Relaxed structures: HgFeC4N4S4

One point defect at a time was put into HgFeC4N4S4: C-on-N antisite; H interstitial. The perfect cell has 28 atoms. Its lattice was held, and the atoms relaxed.

HgFeC4N4S4 (I-4), spin-polarized, relaxed in PBEsol:
{"group": "I-4", "cell": {"a": 11.079, "c": 4.72}, "sites": [["C", "8g", 0.068, 0.2221, 0.361], ["Fe", "2a", 0, 0, 0], ["Hg", "2c", 0, 0.5, 0.25], ["N", "8g", 0.0418, 0.1362, 0.2273], ["S", "8g", 0.1073, 0.3391, 0.5508]]}

A neutral C-on-N antisite in HgFeC4N4S4 (I-4), 28-atom cell, spin-polarized, relaxed in PBEsol:
28
Lattice="-5.5397 5.5397 2.3598 5.5397 5.5397 2.3598 0 0 -9.4392" pbc="T T T"
Hg 0.032 0.039 -9.2
N 1.525 5.063 -7.267
C 2.441 4.758 -6.591
C -2.441 6.334 -6.525
S -1.242 1.787 -6.113
S 3.686 4.303 -5.64
S -3.718 6.758 -5.588
C -0.77 3.076 -5.229
C 0.726 8.039 -5.208
Hg -0.005 0.006 -4.732
N -0.453 4.023 -4.604
N 0.471 7.068 -4.587
Fe -0.002 5.548 -3.55
N 1.509 5.069 -2.485
N -1.514 6.001 -2.474
C 2.469 4.755 -1.876
C -2.47 6.289 -1.848
S -1.214 1.718 -1.359
S 1.22 9.325 -1.439
S 3.765 4.286 -1.002
S -3.764 6.718 -0.949
C 0.787 8.014 -0.563
C -0.759 3.051 -0.54
N -0.441 4.029 0.037
N 0.503 7.047 0.046
Fe -0.015 5.543 1.131
C -1.452 6.028 2.201
S 1.124 9.357 3.362

A neutral H interstitial in HgFeC4N4S4 (I-4), 28-atom cell, spin-polarized, relaxed in PBEsol:
29
Lattice="-5.5397 5.5397 2.3598 5.5397 5.5397 2.3598 0 0 -9.4392" pbc="T T T"
C 2.412 4.82 -6.569
C -2.415 6.494 -6.58
H -1.369 4.077 -6.412
S -1.167 1.749 -6.305
C -0.919 3.369 -5.682
S 3.626 4.234 -5.652
S -3.684 6.88 -5.631
C 0.756 7.822 -4.951
Hg -0.041 0.35 -4.699
N -0.368 3.761 -4.618
N 0.431 6.82 -4.418
Hg 0.013 11.025 -4.398
Fe 0.009 5.16 -3.504
N 1.577 4.786 -2.439
N -1.491 5.611 -2.396
C 2.559 4.631 -1.804
C -2.41 5.936 -1.732
S 1.155 9.444 -1.444
S -1.066 1.744 -1.236
S 3.894 4.374 -0.903
S -3.637 6.419 -0.774
C 0.738 8.121 -0.605
C -0.682 3.072 -0.372
N 0.461 7.138 -0.008
N -0.44 4.067 0.215
Fe 0.02 5.684 1.127
N 1.51 5.226 2.227
N -1.479 6.221 2.193
S 1.253 9.156 3.691
